Relaxed structures: InSb3STe5

In InSb3STe5, a fraction x of the Te atoms was replaced by Se. Every composition used one cell of 10 atoms with 5 of these sites, and the atoms and the lattice relaxed.

InSb3STe5 (Cm), relaxed in r2SCAN+D3(BJ)-ATM:
{"group": "Cm", "cell": {"a": 20.479, "b": 4.199, "c": 7.365, "beta": 96.22}, "sites": [["In", "2a", 0.4172, 0, 0.818], ["S", "2a", 0.4962, 0.5, 0.9658], ["Sb", "2a", 0.0845, 0, 0.7168], ["Sb", "2a", 0.0952, 0.5, 0.1965], ["Sb", "2a", 0.4018, 0.5, 0.3032], ["Te", "2a", 0.1729, 0, 0.3874], ["Te", "2a", 0.1759, 0.5, 0.8926], ["Te", "2a", 0.3255, 0, 0.0964], ["Te", "2a", 0.3323, 0.5, 0.6173], ["Te", "2a", 0.4984, 0, 0.506]]}

InSb3STe3Se2 (Cm), relaxed in rVV10:
{"group": "Cm", "cell": {"a": 19.719, "b": 4.214, "c": 7.404, "beta": 97.0}, "sites": [["In", "2a", 0.4159, 0, 0.8064], ["S", "2a", 0.4977, 0.5, 0.9675], ["Sb", "2a", 0.0867, 0, 0.7144], ["Sb", "2a", 0.0969, 0.5, 0.1933], ["Sb", "2a", 0.4036, 0.5, 0.3048], ["Se", "2a", 0.0006, 0.5, 0.5194], ["Se", "2a", 0.1701, 0.5, 0.901], ["Te", "2a", 0.1819, 0, 0.3875], ["Te", "2a", 0.322, 0, 0.0941], ["Te", "2a", 0.3247, 0.5, 0.6115]]}

InSb3STe3Se2 (Cm), relaxed in r2SCAN+D3(BJ)-ATM:
{"group": "Cm", "cell": {"a": 19.988, "b": 4.116, "c": 7.333, "beta": 96.83}, "sites": [["In", "2a", 0.0819, 0.5, 0.1957], ["S", "2a", 0.0034, 0, 0.0408], ["Sb", "2a", 0.0923, 0, 0.6922], ["Sb", "2a", 0.4048, 0, 0.8044], ["Sb", "2a", 0.4176, 0.5, 0.2828], ["Se", "2a", 0.3372, 0, 0.0954], ["Se", "2a", 0.4996, 0, 0.4752], ["Te", "2a", 0.1697, 0, 0.3917], ["Te", "2a", 0.1707, 0.5, 0.9042], ["Te", "2a", 0.3228, 0.5, 0.6175]]}

InSb3STe2Se3 (Cm), relaxed in r2SCAN+D3(BJ):
{"group": "Cm", "cell": {"a": 19.72, "b": 4.06, "c": 7.13, "beta": 97.05}, "sites": [["In", "2a", 0.4139, 0, 0.8113], ["S", "2a", 0.4965, 0.5, 0.9678], ["Sb", "2a", 0.0856, 0, 0.7055], ["Sb", "2a", 0.0932, 0.5, 0.2028], ["Sb", "2a", 0.4059, 0.5, 0.2988], ["Se", "2a", 0.1663, 0, 0.3836], ["Se", "2a", 0.3349, 0, 0.1034], ["Se", "2a", 0.4974, 0, 0.5156], ["Te", "2a", 0.1802, 0.5, 0.904], ["Te", "2a", 0.3261, 0.5, 0.6072]]}

InSb3STe2Se3 (Cm), relaxed in rVV10:
{"group": "Cm", "cell": {"a": 19.589, "b": 4.159, "c": 7.272, "beta": 97.4}, "sites": [["In", "2a", 0.411, 0, 0.8112], ["S", "2a", 0.4969, 0.5, 0.9709], ["Sb", "2a", 0.0891, 0, 0.7055], ["Sb", "2a", 0.0948, 0.5, 0.2051], ["Sb", "2a", 0.4037, 0.5, 0.2963], ["Se", "2a", 0.1712, 0, 0.3869], ["Se", "2a", 0.3296, 0, 0.1021], ["Se", "2a", 0.4972, 0, 0.512], ["Te", "2a", 0.1848, 0.5, 0.9053], ["Te", "2a", 0.3216, 0.5, 0.6046]]}

InSb3STe2Se3 (Cm), relaxed in r2SCAN+D3(BJ)-ATM:
{"group": "Cm", "cell": {"a": 19.829, "b": 4.063, "c": 7.143, "beta": 97.01}, "sites": [["In", "2a", 0.4143, 0, 0.8113], ["S", "2a", 0.4965, 0.5, 0.9673], ["Sb", "2a", 0.085, 0, 0.7056], ["Sb", "2a", 0.0931, 0.5, 0.2027], ["Sb", "2a", 0.4062, 0.5, 0.2992], ["Se", "2a", 0.1655, 0, 0.3832], ["Se", "2a", 0.3358, 0, 0.1035], ["Se", "2a", 0.4974, 0, 0.5157], ["Te", "2a", 0.1793, 0.5, 0.9037], ["Te", "2a", 0.327, 0.5, 0.6077]]}

InSb3STeSe4 (Cm), relaxed in rVV10:
{"group": "Cm", "cell": {"a": 19.419, "b": 4.123, "c": 7.208, "beta": 96.58}, "sites": [["In", "2a", 0.4106, 0, 0.802], ["S", "2a", 0.498, 0.5, 0.9719], ["Sb", "2a", 0.0894, 0, 0.7123], ["Sb", "2a", 0.1012, 0.5, 0.1995], ["Sb", "2a", 0.4011, 0.5, 0.31], ["Se", "2a", 0.0007, 0.5, 0.5152], ["Se", "2a", 0.1761, 0.5, 0.8973], ["Se", "2a", 0.1768, 0, 0.3839], ["Se", "2a", 0.3307, 0.5, 0.6108], ["Te", "2a", 0.3155, 0, 0.0971]]}

InSb3STeSe4 (Cm), relaxed in r2SCAN+D3(BJ)-ATM:
{"group": "Cm", "cell": {"a": 19.713, "b": 4.019, "c": 7.133, "beta": 96.61}, "sites": [["In", "2a", 0.086, 0.5, 0.1995], ["S", "2a", 0.0032, 0, 0.036], ["Sb", "2a", 0.0956, 0, 0.6886], ["Sb", "2a", 0.4003, 0, 0.7978], ["Sb", "2a", 0.415, 0.5, 0.2839], ["Se", "2a", 0.1632, 0, 0.3914], ["Se", "2a", 0.328, 0.5, 0.6203], ["Se", "2a", 0.3309, 0, 0.0968], ["Se", "2a", 0.4997, 0, 0.4813], ["Te", "2a", 0.178, 0.5, 0.9043]]}

InSb3SSe5 (Cm), relaxed in rVV10:
{"group": "Cm", "cell": {"a": 19.044, "b": 4.072, "c": 7.109, "beta": 96.85}, "sites": [["In", "2a", 0.4065, 0, 0.8065], ["S", "2a", 0.4954, 0.5, 0.975], ["Sb", "2a", 0.0927, 0, 0.7086], ["Sb", "2a", 0.1013, 0.5, 0.1987], ["Sb", "2a", 0.3981, 0.5, 0.3017], ["Se", "2a", 0.1801, 0, 0.387], ["Se", "2a", 0.1809, 0.5, 0.899], ["Se", "2a", 0.3209, 0, 0.1006], ["Se", "2a", 0.3257, 0.5, 0.6118], ["Se", "2a", 0.4986, 0, 0.5111]]}

InSb3SSe5 (Cm), relaxed in r2SCAN+D3(BJ)-ATM:
{"group": "Cm", "cell": {"a": 19.317, "b": 3.974, "c": 6.99, "beta": 96.55}, "sites": [["In", "2a", 0.09, 0.5, 0.1935], ["S", "2a", 0.0051, 0, 0.0296], ["Sb", "2a", 0.0992, 0, 0.6964], ["Sb", "2a", 0.3999, 0, 0.8006], ["Sb", "2a", 0.4121, 0.5, 0.29], ["Se", "2a", 0.0017, 0.5, 0.4866], ["Se", "2a", 0.1685, 0, 0.3875], ["Se", "2a", 0.173, 0.5, 0.8986], ["Se", "2a", 0.3248, 0.5, 0.6166], ["Se", "2a", 0.3256, 0, 0.1005]]}
